Relaxed structures: In3Ga4AlSb8

In In3Ga4AlSb8, one Sb atom in 16 (site 1 of 8) was replaced by Ge or Se. All runs used one cell of 32 atoms, in which the atoms and the lattice relaxed.

Ge substituting for Sb (site 1 of 8) in In3Ga4AlSb8 (Pm), 1 in 16, relaxed in r2SCAN:
32
Lattice="0 -8.7899 0 7.7076 -4.395 0.0177 -2.5358 4.395 14.5367" pbc="T T T"
Sb -0.096 -4.397 2.619
Sb -0.096 0.002 2.619
Sb 3.951 -6.592 2.817
Sb 3.952 -2.197 2.797
Ga 5.175 -8.798 3.708
In 1.283 -6.592 3.668
Ga 5.175 -4.387 3.708
In 1.29 -2.197 3.658
Sb 5.163 -8.789 6.394
Sb 5.163 -4.396 6.394
Sb 1.29 -6.592 6.463
Sb 1.293 -2.197 6.466
Ga 2.601 -8.786 7.296
Ga 2.601 -4.399 7.296
Ga -1.265 -2.197 7.28
Ga -1.265 2.197 7.276
Sb 2.514 -4.434 9.947
Sb -1.216 -2.197 9.929
Sb 2.514 0.039 9.947
Sb -1.198 2.197 9.926
Al 0.009 -4.386 10.864
In 3.881 -2.197 10.912
Al 0.009 -0.009 10.864
In 3.919 -6.592 11.094
Sb -0.092 -4.427 13.554
Sb -0.092 0.032 13.554
Ge 3.987 -6.592 13.697
Sb 3.994 -2.197 13.704
Ga 5.096 -8.659 14.496
In 1.486 -6.592 14.496
Ga 5.096 -4.526 14.496
In 1.315 -2.197 14.526

Ge substituting for Sb (site 1 of 8) in In3Ga4AlSb8 (Pm), 1 in 16, relaxed in PBEsol:
32
Lattice="0 -8.76 0 7.6664 -4.38 0.0135 -2.53 4.38 14.4689" pbc="T T T"
Sb -0.097 -4.38 2.607
Sb -0.097 0 2.607
Sb 3.928 -6.57 2.796
Sb 3.929 -2.19 2.779
In 1.271 -6.57 3.648
In 1.28 -2.19 3.642
Ga 5.142 -8.767 3.688
Ga 5.142 -4.373 3.688
Sb 5.132 -8.759 6.36
Sb 1.28 -6.57 6.431
Sb 5.132 -4.381 6.36
Sb 1.284 -2.19 6.435
Ga -1.264 -2.19 7.241
Ga -1.264 2.19 7.24
Ga 2.583 -8.756 7.257
Ga 2.583 -4.384 7.257
Sb 2.501 -4.421 9.898
Sb -1.216 -2.19 9.881
Sb 2.501 0.041 9.898
Sb -1.197 2.19 9.88
Al 0.003 -4.371 10.816
Al 0.003 -0.009 10.816
In 3.852 -2.19 10.859
In 3.893 -6.57 11.036
Sb -0.098 -4.416 13.496
Sb -0.098 0.036 13.496
Ge 3.96 -6.57 13.629
Sb 3.97 -2.19 13.638
Ga 5.059 -8.631 14.427
In 1.47 -6.57 14.428
Ga 5.059 -4.509 14.427
In 1.299 -2.19 14.452

Se substituting for Sb (site 1 of 8) in In3Ga4AlSb8 (Pm), 1 in 16, relaxed in r2SCAN:
32
Lattice="0 -8.9281 0 7.733 -4.4641 0.0099 -2.5589 4.4641 14.4646" pbc="T T T"
In 3.881 -11.16 0.004
In 3.856 -6.696 0.034
Sb -0.091 -4.483 2.645
Sb -0.091 0.019 2.645
Sb 3.971 -6.696 2.841
Sb 3.997 -2.232 2.819
In 1.289 -2.232 3.608
Ga 5.187 -8.922 3.698
In 1.291 -6.696 3.658
Ga 5.187 -4.47 3.698
Sb 5.178 -8.927 6.384
Sb 5.178 -4.465 6.384
Sb 1.293 -2.232 6.444
Sb 1.294 -6.696 6.454
Ga 6.456 -11.16 7.208
Ga 2.594 -8.922 7.22
Ga 6.448 -6.696 7.223
Ga 2.594 -4.47 7.22
Sb 2.502 -4.467 9.902
Sb -1.206 -2.232 9.896
Sb 2.502 0.003 9.902
Sb -1.195 2.232 9.861
Al -0.015 -4.468 10.78
In 3.901 -2.232 10.809
Al -0.015 0.004 10.78
In 3.888 -6.696 10.872
Sb -0.081 -4.454 13.467
Sb -0.081 -0.01 13.467
Se 3.981 -6.696 13.621
Sb 3.954 -2.232 13.603
Ga 5.156 -4.468 14.459
Ga 5.156 0.004 14.459

Se substituting for Sb (site 1 of 8) in In3Ga4AlSb8 (Pm), 1 in 16, relaxed in PBEsol:
32
Lattice="0 -8.8904 0 7.6983 -4.4452 0.0071 -2.5526 4.4452 14.3939" pbc="T T T"
In 3.864 -11.113 0.005
In 3.84 -6.668 0.032
Sb -0.093 -4.466 2.634
Sb -0.093 0.02 2.634
Sb 3.951 -6.668 2.825
Sb 3.978 -2.223 2.808
In 1.285 -6.668 3.642
In 1.281 -2.223 3.585
Ga 5.16 -8.883 3.679
Ga 5.16 -4.453 3.679
Sb 5.151 -8.889 6.351
Sb 1.285 -6.668 6.424
Sb 5.151 -4.447 6.351
Sb 1.284 -2.223 6.41
Ga 6.422 -11.113 7.166
Ga 2.581 -8.884 7.179
Ga 6.415 -6.668 7.182
Ga 2.581 -4.451 7.179
Sb -1.204 -2.223 9.846
Sb -1.193 2.223 9.81
Sb 2.492 -4.448 9.85
Sb 2.492 0.003 9.85
Al -0.016 -4.45 10.726
Al -0.016 0.005 10.726
In 3.869 -6.668 10.823
In 3.882 -2.223 10.754
Sb -0.085 -4.434 13.403
Sb -0.085 -0.011 13.403
Sb 3.931 -2.223 13.535
Se 3.956 -6.668 13.557
Ga 5.125 -4.454 14.385
Ga 5.125 0.009 14.385
